Relaxed structures: TiSnTaS6

Biaxial strain was applied to TiSnTaS6 in the (0001) plane. Positive strain is tensile. The atoms and the rest of the lattice relaxed, so that the only stress is the imposed one.

TiSnTaS6 (P3m1), -1% biaxial strain in the (0001) plane, relaxed in r2SCAN+D3(BJ) (VASP):
{"group": "P3m1", "cell": {"a": 3.447, "c": 17.625}, "sites": [["S", "1b", "1/3", "2/3", 0.2575], ["S", "1b", "1/3", "2/3", 0.5784], ["S", "1b", "1/3", "2/3", 0.9142], ["S", "1c", "2/3", "1/3", 0.0883], ["S", "1c", "2/3", "1/3", 0.4153], ["S", "1c", "2/3", "1/3", 0.7464], ["Sn", "1a", 0, 0, 0.0015], ["Ta", "1a", 0, 0, 0.6623], ["Ti", "1a", 0, 0, 0.3362]]}

TiSnTaS6 (P3m1), -1% biaxial strain in the (0001) plane, relaxed in PBE+D3(BJ) (GPAW):
{"group": "P3m1", "cell": {"a": 3.424, "c": 17.186}, "sites": [["S", "1b", "1/3", "2/3", 0.2547], ["S", "1b", "1/3", "2/3", 0.5745], ["S", "1b", "1/3", "2/3", 0.9107], ["S", "1c", "2/3", "1/3", 0.0923], ["S", "1c", "2/3", "1/3", 0.4184], ["S", "1c", "2/3", "1/3", 0.7495], ["Sn", "1a", 0, 0, 0.0017], ["Ta", "1a", 0, 0, 0.6619], ["Ti", "1a", 0, 0, 0.3363]]}

TiSnTaS6 (P3m1), +1% biaxial strain in the (0001) plane, relaxed in r2SCAN+D3(BJ) (VASP):
{"group": "P3m1", "cell": {"a": 3.517, "c": 17.439}, "sites": [["S", "1b", "1/3", "2/3", 0.258], ["S", "1b", "1/3", "2/3", 0.5794], ["S", "1b", "1/3", "2/3", 0.9146], ["S", "1c", "2/3", "1/3", 0.0879], ["S", "1c", "2/3", "1/3", 0.4143], ["S", "1c", "2/3", "1/3", 0.7458], ["Sn", "1a", 0, 0, 0.0015], ["Ta", "1a", 0, 0, 0.6625], ["Ti", "1a", 0, 0, 0.3359]]}

TiSnTaS6 (P3m1), +1% biaxial strain in the (0001) plane, relaxed in PBE+D3(BJ) (GPAW):
{"group": "P3m1", "cell": {"a": 3.493, "c": 17.015}, "sites": [["S", "1b", "1/3", "2/3", 0.2553], ["S", "1b", "1/3", "2/3", 0.5757], ["S", "1b", "1/3", "2/3", 0.9112], ["S", "1c", "2/3", "1/3", 0.0917], ["S", "1c", "2/3", "1/3", 0.4173], ["S", "1c", "2/3", "1/3", 0.7489], ["Sn", "1a", 0, 0, 0.0017], ["Ta", "1a", 0, 0, 0.6622], ["Ti", "1a", 0, 0, 0.3361]]}

TiSnTaS6 (P3m1), +2% biaxial strain in the (0001) plane, relaxed in r2SCAN+D3(BJ) (VASP):
{"group": "P3m1", "cell": {"a": 3.551, "c": 17.343}, "sites": [["S", "1b", "1/3", "2/3", 0.2583], ["S", "1b", "1/3", "2/3", 0.58], ["S", "1b", "1/3", "2/3", 0.9148], ["S", "1c", "2/3", "1/3", 0.0877], ["S", "1c", "2/3", "1/3", 0.4137], ["S", "1c", "2/3", "1/3", 0.7455], ["Sn", "1a", 0, 0, 0.0015], ["Ta", "1a", 0, 0, 0.6627], ["Ti", "1a", 0, 0, 0.3358]]}

TiSnTaS6 (P3m1), +2% biaxial strain in the (0001) plane, relaxed in PBE+D3(BJ) (GPAW):
{"group": "P3m1", "cell": {"a": 3.528, "c": 16.923}, "sites": [["S", "1b", "1/3", "2/3", 0.2556], ["S", "1b", "1/3", "2/3", 0.5763], ["S", "1b", "1/3", "2/3", 0.9114], ["S", "1c", "2/3", "1/3", 0.0915], ["S", "1c", "2/3", "1/3", 0.4167], ["S", "1c", "2/3", "1/3", 0.7486], ["Sn", "1a", 0, 0, 0.0017], ["Ta", "1a", 0, 0, 0.6624], ["Ti", "1a", 0, 0, 0.3359]]}

TiSnTaS6 (P3m1), +2% biaxial strain in the (0001) plane, other dimensions held, relaxed in r2SCAN+D3(BJ) (VASP) (doubtful):
{"group": "P3m1", "cell": {"a": 3.551, "c": 17.548}, "sites": [["S", "1b", "1/3", "2/3", 0.2594], ["S", "1b", "1/3", "2/3", 0.5806], ["S", "1b", "1/3", "2/3", 0.9157], ["S", "1c", "2/3", "1/3", 0.0868], ["S", "1c", "2/3", "1/3", 0.4132], ["S", "1c", "2/3", "1/3", 0.7443], ["Sn", "1a", 0, 0, 0.0015], ["Ta", "1a", 0, 0, 0.6624], ["Ti", "1a", 0, 0, 0.3361]]}

TiSnTaS6 (P3m1), +2% biaxial strain in the (0001) plane, other dimensions held, relaxed in PBE+D3(BJ) (GPAW):
{"group": "P3m1", "cell": {"a": 3.528, "c": 17.106}, "sites": [["S", "1b", "1/3", "2/3", 0.2566], ["S", "1b", "1/3", "2/3", 0.5769], ["S", "1b", "1/3", "2/3", 0.9122], ["S", "1c", "2/3", "1/3", 0.0906], ["S", "1c", "2/3", "1/3", 0.4162], ["S", "1c", "2/3", "1/3", 0.7476], ["Sn", "1a", 0, 0, 0.0016], ["Ta", "1a", 0, 0, 0.6622], ["Ti", "1a", 0, 0, 0.3362]]}
